Relaxed structures: La2YNi2B2N3

Films of La2YNi2B2N3 with (100) faces were cut to different thicknesses. Each has the bulk's composition, and bare surfaces. Indices refer to the conventional cell of the ordered crystal (I4/mmm). The in-plane lattice was held at the bulk's, and all atoms relaxed.

La2YNi2B2N3 (I4/mmm), relaxed in PBEsol:
{"group": "I4/mmm", "cell": {"a": 3.65, "c": 19.55}, "sites": [["B", "4e", 0, 0, 0.1952], ["La", "4e", 0, 0, 0.373], ["N", "2b", 0, 0, 0.5], ["N", "4e", 0, 0, 0.1208], ["Ni", "4d", 0, 0.5, 0.25], ["Y", "2a", 0, 0, 0]]}

La2YNi2B2N3 (I4/mmm), relaxed in r2SCAN+rVV10:
{"group": "I4/mmm", "cell": {"a": 3.654, "c": 19.871}, "sites": [["B", "4e", 0, 0, 0.1932], ["La", "4e", 0, 0, 0.3735], ["N", "2b", 0, 0, 0.5], ["N", "4e", 0, 0, 0.12], ["Ni", "4d", 0, 0.5, 0.25], ["Y", "2a", 0, 0, 0]]}

The (100) surface of La2YNi2B2N3 (I4/mmm), 3.6 Å film, relaxed in r2SCAN:
20
Lattice="19.9692 0 0 0 3.661 0 0 0 14.8248" pbc="T T F"
La 2.353 1.831 6.425
La 17.616 1.831 6.425
Y 9.985 1.831 6.566
B 6.242 1.831 6.705
B 13.727 1.831 6.705
Ni 5.288 0 6.767
Ni 14.681 0 6.767
N 7.655 1.831 6.886
N 12.314 1.831 6.886
N 0 1.831 7.019
N 9.985 0 7.806
N 2.33 0 7.939
N 17.64 0 7.939
B 3.742 0 8.12
B 16.227 0 8.12
Ni 4.697 1.831 8.058
Ni 15.273 1.831 8.058
Y 0 0 8.259
La 7.631 0 8.399
La 12.338 0 8.399

The (100) surface of La2YNi2B2N3 (I4/mmm), 3.6 Å film, relaxed in PBEsol:
20
Lattice="19.5498 0 0 0 3.6497 0 0 0 14.8248" pbc="T T F"
La 2.369 1.825 6.486
La 17.181 1.825 6.486
B 6.042 1.825 6.646
Y 9.775 1.825 6.576
B 13.508 1.825 6.646
Ni 5.117 0 6.689
Ni 14.433 0 6.689
N 7.459 1.825 6.796
N 12.091 1.825 6.796
N 0 1.825 7.013
N 9.775 0 7.812
N 2.316 0 8.029
N 17.234 0 8.029
Ni 4.658 1.825 8.136
Ni 14.891 1.825 8.136
Y 0 0 8.249
B 3.733 0 8.179
B 15.817 0 8.179
La 7.406 0 8.338
La 12.143 0 8.338

The (100) surface of La2YNi2B2N3 (I4/mmm), 3.6 Å film, relaxed in r2SCAN+rVV10:
20
Lattice="19.8675 0 0 0 3.6543 0 0 0 14.8248" pbc="T T F"
La 2.346 1.827 6.432
La 17.522 1.827 6.432
Y 9.934 1.827 6.543
Ni 5.247 0 6.75
Ni 14.62 0 6.75
B 6.194 1.827 6.692
B 13.674 1.827 6.692
N 7.606 1.827 6.869
N 12.262 1.827 6.869
N 0 1.827 7.035
N 9.934 0 7.79
N 2.328 0 7.956
N 17.539 0 7.956
B 3.74 0 8.133
B 16.127 0 8.133
Ni 4.686 1.827 8.075
Ni 15.181 1.827 8.075
Y 0 0 8.282
La 7.588 0 8.393
La 12.28 0 8.393

The (100) surface of La2YNi2B2N3 (I4/mmm), 5.5 Å film, relaxed in r2SCAN:
30
Lattice="19.9692 0 0 0 3.661 0 0 0 16.6497" pbc="T T F"
La 2.328 1.831 6.467
B 6.238 1.831 6.519
N 7.602 1.831 6.504
N 12.367 1.831 6.504
B 13.731 1.831 6.519
La 17.641 1.831 6.467
N 0 1.831 6.736
Y 9.985 1.831 6.696
Ni 5.053 0 6.75
Ni 14.916 0 6.75
Y 0 0 8.325
N 2.327 0 8.325
B 3.775 0 8.325
La 7.449 0 8.325
N 9.985 0 8.325
La 12.52 0 8.325
B 16.194 0 8.325
N 17.643 0 8.325
Ni 4.908 1.831 8.325
Ni 15.061 1.831 8.325
Ni 5.053 0 9.899
Ni 14.916 0 9.899
N 0 1.831 9.914
Y 9.985 1.831 9.954
B 6.238 1.831 10.13
N 7.602 1.831 10.146
N 12.367 1.831 10.146
B 13.731 1.831 10.13
La 2.328 1.831 10.183
La 17.641 1.831 10.183

The (100) surface of La2YNi2B2N3 (I4/mmm), 5.5 Å film, relaxed in PBEsol:
30
Lattice="19.5498 0 0 0 3.6497 0 0 0 16.6497" pbc="T T F"
La 2.308 1.825 6.489
B 6.06 1.825 6.528
N 7.432 1.825 6.517
N 12.118 1.825 6.517
B 13.49 1.825 6.528
La 17.241 1.825 6.489
Ni 4.945 0 6.712
Ni 14.605 0 6.712
N 0 1.825 6.749
Y 9.775 1.825 6.719
Y 0 0 8.325
N 2.288 0 8.325
B 3.737 0 8.325
La 7.273 0 8.325
N 9.775 0 8.325
La 12.277 0 8.325
B 15.813 0 8.325
N 17.262 0 8.325
Ni 4.806 1.825 8.325
Ni 14.744 1.825 8.325
Ni 4.945 0 9.938
Ni 14.605 0 9.938
N 0 1.825 9.901
Y 9.775 1.825 9.93
B 6.06 1.825 10.121
N 7.432 1.825 10.133
N 12.118 1.825 10.133
B 13.49 1.825 10.121
La 2.308 1.825 10.161
La 17.241 1.825 10.161

The (100) surface of La2YNi2B2N3 (I4/mmm), 5.5 Å film, relaxed in r2SCAN+rVV10:
30
Lattice="19.8675 0 0 0 3.6543 0 0 0 16.6497" pbc="T T F"
La 2.324 1.827 6.465
B 6.196 1.827 6.512
N 7.561 1.827 6.504
N 12.306 1.827 6.504
B 13.672 1.827 6.512
La 17.544 1.827 6.465
Ni 5.025 0 6.743
Ni 14.843 0 6.743
N 0 1.827 6.74
Y 9.934 1.827 6.695
Y 0 0 8.325
N 2.317 0 8.325
B 3.764 0 8.325
La 7.404 0 8.325
N 9.934 0 8.325
La 12.464 0 8.325
B 16.104 0 8.325
N 17.55 0 8.325
Ni 4.884 1.827 8.325
Ni 14.984 1.827 8.325
Ni 5.025 0 9.907
Ni 14.843 0 9.907
N 0 1.827 9.91
Y 9.934 1.827 9.955
B 6.196 1.827 10.137
N 7.561 1.827 10.146
N 12.306 1.827 10.146
B 13.672 1.827 10.137
La 2.324 1.827 10.185
La 17.544 1.827 10.185

The (100) surface of La2YNi2B2N3 (I4/mmm), 7.3 Å film, relaxed in r2SCAN:
40
Lattice="19.9692 0 0 0 3.661 0 0 0 18.4745" pbc="T T F"
La 2.409 1.831 6.452
La 17.56 1.831 6.452
B 6.215 1.831 6.556
N 7.592 1.831 6.563
N 12.378 1.831 6.563
B 13.754 1.831 6.556
Ni 5.11 0 6.682
Ni 14.859 0 6.682
Y 9.985 1.831 6.732
N 0 1.831 6.858
N 2.373 0 8.139
N 9.985 0 8.106
N 17.596 0 8.139
Y 0 0 8.244
B 3.83 0 8.278
La 7.421 0 8.34
La 12.548 0 8.34
B 16.139 0 8.278
Ni 4.977 1.831 8.359
Ni 14.992 1.831 8.359
Ni 5.007 0 10.116
Ni 14.962 0 10.116
La 2.563 1.831 10.135
La 17.406 1.831 10.135
B 6.154 1.831 10.196
Y 9.985 1.831 10.231
B 13.815 1.831 10.196
N 7.611 1.831 10.336
N 12.358 1.831 10.336
N 0 1.831 10.369
N 9.985 0 11.617
Y 0 0 11.742
Ni 4.874 1.831 11.792
Ni 15.095 1.831 11.792
N 2.393 0 11.912
B 3.769 0 11.918
B 16.2 0 11.918
N 17.576 0 11.912
La 7.575 0 12.023
La 12.394 0 12.023

The (100) surface of La2YNi2B2N3 (I4/mmm), 7.3 Å film, relaxed in PBEsol:
40
Lattice="19.5498 0 0 0 3.6497 0 0 0 18.4745" pbc="T T F"
La 2.369 1.825 6.501
B 6.032 1.825 6.523
B 13.518 1.825 6.523
La 17.181 1.825 6.501
N 7.415 1.825 6.555
N 12.135 1.825 6.555
Ni 4.981 0 6.655
Ni 14.569 0 6.655
Y 9.775 1.825 6.732
N 0 1.825 6.907
N 9.775 0 8.103
N 2.335 0 8.182
N 17.215 0 8.182
Y 0 0 8.306
B 3.79 0 8.294
La 7.244 0 8.316
La 12.306 0 8.316
B 15.76 0 8.294
Ni 4.865 1.825 8.355
Ni 14.685 1.825 8.355
Ni 4.91 0 10.119
Ni 14.64 0 10.119
La 2.531 1.825 10.159
B 5.985 1.825 10.18
Y 9.775 1.825 10.168
B 13.565 1.825 10.18
La 17.019 1.825 10.159
N 7.44 1.825 10.292
N 12.11 1.825 10.292
N 0 1.825 10.371
N 9.775 0 11.567
Y 0 0 11.742
Ni 4.794 1.825 11.82
Ni 14.756 1.825 11.82
N 2.36 0 11.92
N 17.19 0 11.92
B 3.743 0 11.951
La 7.406 0 11.974
La 12.143 0 11.974
B 15.807 0 11.951

The (100) surface of La2YNi2B2N3 (I4/mmm), 7.3 Å film, relaxed in r2SCAN+rVV10:
40
Lattice="19.8675 0 0 0 3.6543 0 0 0 18.4745" pbc="T T F"
La 2.394 1.827 6.456
B 6.173 1.827 6.539
B 13.695 1.827 6.539
La 17.474 1.827 6.456
N 7.55 1.827 6.558
N 12.318 1.827 6.558
Ni 5.079 0 6.677
Ni 14.788 0 6.677
Y 9.934 1.827 6.726
N 0 1.827 6.875
N 9.934 0 8.109
N 2.363 0 8.151
N 17.504 0 8.151
Y 0 0 8.268
B 3.819 0 8.28
La 7.377 0 8.336
La 12.491 0 8.336
B 16.048 0 8.28
Ni 4.949 1.827 8.359
Ni 14.918 1.827 8.359
Ni 4.985 0 10.115
Ni 14.883 0 10.115
La 2.557 1.827 10.138
La 17.311 1.827 10.138
B 6.114 1.827 10.194
Y 9.934 1.827 10.206
B 13.753 1.827 10.194
N 7.571 1.827 10.324
N 12.297 1.827 10.324
N 0 1.827 10.365
N 9.934 0 11.599
Y 0 0 11.749
Ni 4.854 1.827 11.797
Ni 15.013 1.827 11.797
N 2.384 0 11.917
B 3.761 0 11.936
B 16.107 0 11.936
N 17.483 0 11.917
La 7.54 0 12.018
La 12.327 0 12.018
